Relaxed structures: HfCoNiSi2

In HfCoNiSi2, one Si atom in 12 (next to 3 Co, 1 Ni and 1 Si) was replaced by Al, Ga or Ge. All runs used one cell of 30 atoms, in which the atoms and the lattice relaxed.

Al substituting for Si (next to 3 Co, 1 Ni and 1 Si) in HfCoNiSi2 (C2/m), 1 in 12, relaxed in r2SCAN:
30
Lattice="2.6795 0 -6.9126 5.1842 -5.5597 0.0196 -5.1842 -5.5597 -0.0196" pbc="T T T"
Si 3.747 -9.258 -6.496
Si 3.749 -5.56 -6.483
Si 3.747 -1.862 -6.496
Ni -0.255 -5.56 -6.115
Ni 4.966 -7.406 -6.031
Ni 4.966 -3.713 -6.031
Hf 2.067 -7.424 -5.166
Hf -3.12 -5.56 -5.163
Hf 2.067 -3.696 -5.166
Co -0.955 -7.453 -4.345
Co 4.3 -5.56 -4.3
Co -0.955 -3.666 -4.345
Si 0.25 -9.253 -3.864
Al 0.224 -5.56 -3.884
Si 0.25 -1.867 -3.864
Si 2.429 -9.256 -3.036
Si 2.455 -5.56 -3.039
Si 2.429 -1.864 -3.036
Co 3.597 -7.41 -2.578
Co -1.656 -5.56 -2.58
Co 3.597 -3.71 -2.578
Hf 0.636 -7.421 -1.737
Hf 5.814 -5.56 -1.746
Hf 0.636 -3.698 -1.737
Ni -2.268 -7.421 -0.876
Ni 2.917 -5.56 -0.852
Ni -2.268 -3.698 -0.876
Si -1.059 -9.27 -0.423
Si -1.055 -5.56 -0.423
Si -1.059 -1.85 -0.423

Al substituting for Si (next to 3 Co, 1 Ni and 1 Si) in HfCoNiSi2 (C2/m), 1 in 12, relaxed in PBEsol:
30
Lattice="2.6758 0 -6.8978 5.1715 -5.5453 0.0174 -5.1715 -5.5453 -0.0174" pbc="T T T"
Si 3.74 -9.235 -6.482
Si 3.743 -5.545 -6.467
Si 3.74 -1.856 -6.482
Ni -0.25 -5.545 -6.1
Ni 4.958 -7.388 -6.021
Ni 4.958 -3.703 -6.021
Hf 2.064 -7.406 -5.157
Hf -3.117 -5.545 -5.154
Hf 2.064 -3.685 -5.157
Co -0.954 -7.432 -4.336
Co 4.294 -5.545 -4.292
Co -0.954 -3.659 -4.336
Si 0.251 -9.227 -3.854
Al 0.228 -5.545 -3.872
Si 0.251 -1.864 -3.854
Si 2.422 -9.231 -3.031
Si 2.451 -5.545 -3.036
Si 2.422 -1.859 -3.031
Co 3.589 -7.391 -2.573
Co -1.652 -5.545 -2.574
Co 3.589 -3.699 -2.573
Hf 0.639 -7.404 -1.729
Hf 5.803 -5.545 -1.743
Hf 0.639 -3.687 -1.729
Ni -2.262 -7.402 -0.87
Ni 2.907 -5.545 -0.851
Ni -2.262 -3.689 -0.87
Si -1.056 -9.247 -0.423
Si -1.051 -5.545 -0.424
Si -1.056 -1.844 -0.423

Ga substituting for Si (next to 3 Co, 1 Ni and 1 Si) in HfCoNiSi2 (C2/m), 1 in 12, relaxed in r2SCAN:
30
Lattice="2.6797 0 -6.9092 5.1863 -5.5572 0.0202 -5.1863 -5.5572 -0.0202" pbc="T T T"
Si 3.744 -9.261 -6.493
Si 3.743 -5.557 -6.482
Si 3.744 -1.854 -6.493
Ni -0.258 -5.557 -6.102
Ni 4.961 -7.407 -6.03
Ni 4.961 -3.707 -6.03
Hf 2.075 -7.429 -5.166
Hf -3.144 -5.557 -5.169
Hf 2.075 -3.685 -5.166
Co -0.96 -7.435 -4.343
Co 4.301 -5.557 -4.302
Co -0.96 -3.679 -4.343
Si 0.243 -9.243 -3.866
Ga 0.291 -5.557 -3.859
Si 0.243 -1.871 -3.866
Si 2.422 -9.255 -3.038
Si 2.485 -5.557 -3.027
Si 2.422 -1.859 -3.038
Co 3.596 -7.415 -2.577
Co -1.652 -5.557 -2.591
Co 3.596 -3.699 -2.577
Hf 0.634 -7.424 -1.732
Hf 5.818 -5.557 -1.745
Hf 0.634 -3.691 -1.732
Ni -2.273 -7.415 -0.877
Ni -2.273 -3.7 -0.877
Ni 2.915 -5.557 -0.847
Si -1.063 -9.264 -0.422
Si -1.063 -5.557 -0.426
Si -1.063 -1.851 -0.422

Ga substituting for Si (next to 3 Co, 1 Ni and 1 Si) in HfCoNiSi2 (C2/m), 1 in 12, relaxed in PBEsol:
30
Lattice="2.6757 0 -6.8943 5.1729 -5.5421 0.018 -5.1729 -5.5421 -0.018" pbc="T T T"
Si 3.737 -9.236 -6.479
Si 3.735 -5.542 -6.467
Si 3.737 -1.849 -6.479
Ni -0.253 -5.542 -6.085
Ni 4.951 -7.388 -6.02
Ni 4.951 -3.696 -6.02
Hf 2.068 -7.408 -5.157
Hf -3.137 -5.542 -5.159
Hf 2.068 -3.676 -5.157
Co -0.957 -7.411 -4.333
Co 4.294 -5.542 -4.295
Co -0.957 -3.673 -4.333
Si 0.243 -9.216 -3.856
Si 0.243 -1.868 -3.856
Ga 0.296 -5.542 -3.846
Si 2.415 -9.23 -3.033
Si 2.481 -5.542 -3.023
Si 2.415 -1.855 -3.033
Co 3.588 -7.396 -2.572
Co -1.645 -5.542 -2.587
Co 3.588 -3.688 -2.572
Hf 0.636 -7.403 -1.727
Hf 5.808 -5.542 -1.741
Hf 0.636 -3.682 -1.727
Ni -2.267 -7.394 -0.872
Ni -2.267 -3.69 -0.872
Ni 2.905 -5.542 -0.845
Si -1.059 -9.239 -0.423
Si -1.059 -5.542 -0.427
Si -1.059 -1.845 -0.423

Ge substituting for Si (next to 3 Co, 1 Ni and 1 Si) in HfCoNiSi2 (C2/m), 1 in 12, relaxed in r2SCAN:
30
Lattice="2.6797 0 -6.9073 5.1824 -5.5604 0.0187 -5.1824 -5.5604 -0.0187" pbc="T T T"
Si 3.742 -9.269 -6.49
Si 3.742 -5.56 -6.482
Si 3.742 -1.852 -6.49
Ni -0.25 -5.56 -6.086
Ni 4.954 -7.415 -6.03
Ni 4.954 -3.706 -6.03
Hf 2.075 -7.432 -5.161
Hf -3.15 -5.56 -5.173
Hf 2.075 -3.689 -5.161
Co -0.943 -7.433 -4.333
Co 4.294 -5.56 -4.306
Co -0.943 -3.688 -4.333
Si 0.244 -9.257 -3.864
Ge 0.287 -5.56 -3.856
Si 0.244 -1.864 -3.864
Si 2.42 -9.263 -3.04
Si 2.489 -5.56 -3.025
Si 2.42 -1.858 -3.04
Co 3.589 -7.422 -2.581
Co -1.638 -5.56 -2.598
Co 3.589 -3.699 -2.581
Hf 0.637 -7.431 -1.734
Hf 5.813 -5.56 -1.74
Hf 0.637 -3.689 -1.734
Ni -2.272 -7.416 -0.878
Ni -2.272 -3.705 -0.878
Ni 2.91 -5.56 -0.848
Si -1.065 -9.268 -0.423
Si -1.064 -5.56 -0.427
Si -1.065 -1.853 -0.423

Ge substituting for Si (next to 3 Co, 1 Ni and 1 Si) in HfCoNiSi2 (C2/m), 1 in 12, relaxed in PBEsol:
30
Lattice="2.6763 0 -6.8934 5.168 -5.5465 0.0156 -5.168 -5.5465 -0.0156" pbc="T T T"
Si 3.735 -9.244 -6.476
Si 3.735 -5.546 -6.468
Si 3.735 -1.848 -6.476
Ni -0.243 -5.546 -6.072
Ni 4.946 -7.396 -6.021
Ni 4.946 -3.697 -6.021
Hf 2.066 -7.411 -5.152
Hf -3.14 -5.546 -5.162
Hf 2.066 -3.682 -5.152
Co -0.937 -7.413 -4.323
Co 4.286 -5.546 -4.3
Co -0.937 -3.68 -4.323
Si 0.245 -9.234 -3.855
Si 0.245 -1.859 -3.855
Ge 0.289 -5.546 -3.845
Si 2.415 -9.24 -3.036
Si 2.484 -5.546 -3.021
Si 2.415 -1.853 -3.036
Co 3.581 -7.404 -2.577
Co -1.631 -5.546 -2.591
Co 3.581 -3.689 -2.577
Hf 0.638 -7.41 -1.731
Hf 5.801 -5.546 -1.737
Hf 0.638 -3.683 -1.731
Ni -2.267 -7.397 -0.873
Ni -2.267 -3.696 -0.873
Ni 2.901 -5.546 -0.846
Si -1.062 -9.244 -0.423
Si -1.06 -5.546 -0.427
Si -1.062 -1.849 -0.423
